Relaxed structures: LiZn3

Films of LiZn3 with (0001) faces were cut to different thicknesses. Each has the bulk's composition, and bare surfaces. The in-plane lattice was held at the bulk's, and all atoms relaxed.

LiZn3 (P63/mmc), relaxed in PBE (VASP):
{"group": "P6_3/mmc", "cell": {"a": 5.524, "c": 4.382}, "sites": [["Li", "2d", "1/3", "2/3", 0.75], ["Zn", "6h", 0.1678, 0.3355, 0.25]]}

LiZn3 (P63/mmc), relaxed in LDA (SIESTA):
{"group": "P6_3/mmc", "cell": {"a": 5.274, "c": 4.228}, "sites": [["Li", "2d", "1/3", "2/3", 0.75], ["Zn", "6h", 0.1675, 0.335, 0.25]]}

The (0001) surface of LiZn3 (P63/mmc), 4.4 Å film, relaxed in PBE (VASP):
8
Lattice="5.5233 0 0 -2.7617 4.7833 0 0 0 15.1846" pbc="T T F"
Li 0 3.189 6.071
Zn 1.423 0.821 6.545
Zn 4.101 0.821 6.545
Zn 2.762 3.14 6.545
Zn 0 1.643 8.64
Zn -1.339 3.962 8.64
Zn 1.339 3.962 8.64
Li 2.762 1.594 9.113

The (0001) surface of LiZn3 (P63/mmc), 4.4 Å film, relaxed in LDA (SIESTA):
8
Lattice="5.2733 0 0 -2.6366 4.5668 0 0 0 15.1846" pbc="T T F"
Li 0 3.045 6.123
Zn 1.347 0.778 6.575
Zn 3.926 0.778 6.575
Zn 2.637 3.011 6.575
Zn 0 1.556 8.61
Zn -1.289 3.789 8.61
Zn 1.289 3.789 8.61
Li 2.637 1.522 9.061

The (0001) surface of LiZn3 (P63/mmc), 6.6 Å film, relaxed in PBE (VASP):
12
Lattice="5.5233 0 0 -2.7617 4.7833 0 0 0 17.3692" pbc="T T F"
Li 0 3.189 6.283
Zn 1.375 0.794 6.376
Zn 4.148 0.794 6.376
Zn 2.762 3.196 6.376
Zn 0 1.623 8.685
Li 2.762 1.594 8.685
Zn -1.356 3.972 8.685
Zn 1.356 3.972 8.685
Zn 1.375 0.794 10.993
Zn 4.148 0.794 10.993
Zn 2.762 3.196 10.993
Li 0 3.189 11.087

The (0001) surface of LiZn3 (P63/mmc), 6.6 Å film, relaxed in LDA (SIESTA):
12
Lattice="5.2733 0 0 -2.6366 4.5668 0 0 0 17.3692" pbc="T T F"
Li 0 3.045 6.372
Zn 1.317 0.76 6.527
Zn 3.956 0.76 6.527
Zn 2.637 3.046 6.527
Zn 0 1.542 8.685
Li 2.637 1.522 8.685
Zn -1.301 3.796 8.685
Zn 1.301 3.796 8.685
Zn 1.317 0.76 10.842
Zn 3.956 0.76 10.842
Zn 2.637 3.046 10.842
Li 0 3.045 10.998

The (0001) surface of LiZn3 (P63/mmc), 8.7 Å film, relaxed in PBE (VASP):
16
Lattice="5.5233 0 0 -2.7617 4.7833 0 0 0 19.5538" pbc="T T F"
Li 0 3.189 6.212
Zn 1.381 0.797 6.419
Zn 4.143 0.797 6.419
Zn 2.762 3.189 6.419
Zn 0 1.609 8.63
Zn -1.368 3.979 8.63
Zn 1.368 3.979 8.63
Li 2.762 1.594 8.718
Li 0 3.189 10.835
Zn 1.393 0.804 10.923
Zn 4.13 0.804 10.923
Zn 2.762 3.175 10.923
Zn 0 1.594 13.135
Zn -1.381 3.986 13.135
Zn 1.381 3.986 13.135
Li 2.762 1.594 13.342

The (0001) surface of LiZn3 (P63/mmc), 8.7 Å film, relaxed in LDA (SIESTA):
16
Lattice="5.2733 0 0 -2.6366 4.5668 0 0 0 19.5538" pbc="T T F"
Li 0 3.045 6.367
Zn 1.318 0.761 6.564
Zn 3.956 0.761 6.564
Zn 2.637 3.045 6.564
Zn 0 1.536 8.69
Li 2.637 1.522 8.734
Zn -1.307 3.799 8.69
Zn 1.307 3.799 8.69
Li 0 3.045 10.82
Zn 1.33 0.768 10.864
Zn 3.943 0.768 10.864
Zn 2.637 3.031 10.864
Zn 0 1.522 12.99
Zn -1.319 3.806 12.99
Zn 1.319 3.806 12.99
Li 2.637 1.522 13.187
